Magnetic moments of CsCoCrF7 (Cmcm)

The starting structure is that of RbCdZrF7 (Cmcm), with Zr replaced by Cr, Rb replaced by Cs, and Cd replaced by Co.

Method
VASP relaxed the atoms and the lattice in PBE+U, with PBE PAW potentials (F, Cr_pv, Co, Cs_sv), a 520 eV cutoff, Gaussian smearing of 0.05 eV, U = 3.7 eV on Cr d, U = 3.32 eV on Co d and 4×4×3 k-points along the computed cell's own vectors. r2SCAN was run once at that geometry, with no U, from the same starting spins. Its potential for Cr has the 3p shell in the core. The spins are collinear and spin–orbit coupling is left out, so no moment has an orbital part. An atom's moment is the part within a sphere round it, so the atoms' moments needn't add up to the cell's. In a test, such moments on V to Ni lay typically 0.2 to 0.4 μB from measured ordered moments. In a test, a search of spin orders like the one below ended with antiparallel spins for three in four known antiferromagnets, and with parallel ones for seven in eight ferromagnets.

Computing times, on virtual CPUs of a shared server
Method | k-points | Work | Runs | Total CPU time
PBE+U (VASP) | 4×4×3 | 1 cell of 20 atoms, relaxed | 19 | 15 h
r2SCAN (VASP) | 4×4×3 | 1 cell of 20 atoms, fixed geometry | 1 | 9.3 h
A total includes any relaxation, mostly from another method's geometry, and further runs for band edges, spin states, other properties or references, whose cells and meshes can differ.

The PBE+U formation energy is against the pure elements, each relaxed by the same method but with no U on Cr or Co. It includes the fitted corrections of Wang et al. (2021) that the Materials Project uses: −0.462 eV for each F, −1.999 eV for each Cr and −1.638 eV for each Co. In a test on known compounds, such values lay typically 0.05 eV per atom from measured enthalpies, and over 0.18 in one case of ten. It doesn't show whether the crystal is stable against other compounds.

Results
Property | Method and value
Net spin moment of the 20-atom cell | PBE+U gives 0.00 μB, r2SCAN gives 0.00 μB
Formation energy | PBE+U gives −2.631 eV/atom
Volume | PBE+U gives 15.88 Å³ per atom

In PBE+U the state given has antiparallel spins that cancel, and a gap at the computed k-points. Its spins started with sizes of 4 μB on Cr and 0.6 μB on Co. The crystal was first relaxed from a start with parallel spins, and two other patterns of signs were then tried at that geometry. The lower lay 50 meV per atom of Co or Cr below the first state, so it was relaxed in its turn and is the one given. The first had parallel spins, with a net moment of 10.00 μB for this cell. An order that wasn't tried may lie lower. The relaxation kept the symmetry of the atoms and their starting spins. Any distortions of under 0.02 Å were then averaged out.

Structure
The crystal is orthorhombic (Cmcm). Its 20-atom cell in POSCAR format:
CsCoCrF7
1.0
3.1929 -6.3088 0
3.1929 6.3088 0
0 0 7.8821
F Cr Co Cs
14 2 2 2
Direct
0.7976 0.2024 0.0073
0.1393 0.4517 0.25
0.5483 0.8607 0.25
0.5148 0.8553 0.75
0.1447 0.4852 0.75
0.7976 0.2024 0.4927
0.4517 0.1393 0.75
0.8553 0.5148 0.25
0.4852 0.1447 0.25
0.9459 0.0541 0.25
0.2024 0.7976 0.5073
0.2024 0.7976 0.9927
0.0541 0.9459 0.75
0.8607 0.5483 0.75
0.7992 0.2008 0.25
0.2008 0.7992 0.75
0.7777 0.2223 0.75
0.2223 0.7777 0.25
0.5 0.5 0.5
0.5 0.5 0

Spin moments in μB, in the same order of atoms:
PBE+U: 0.00 0.00 0.00 0.02 0.02 0.00 0.00 −0.02 −0.02 −0.04 0.00 0.00 0.04 0.00 2.11 −2.11 −2.78 2.78 0.00 0.00
r2SCAN: 0.01 0.03 0.03 −0.02 −0.02 0.01 −0.03 0.02 0.02 −0.02 −0.01 −0.01 0.02 −0.03 2.17 −2.17 −2.82 2.82 0.00 0.00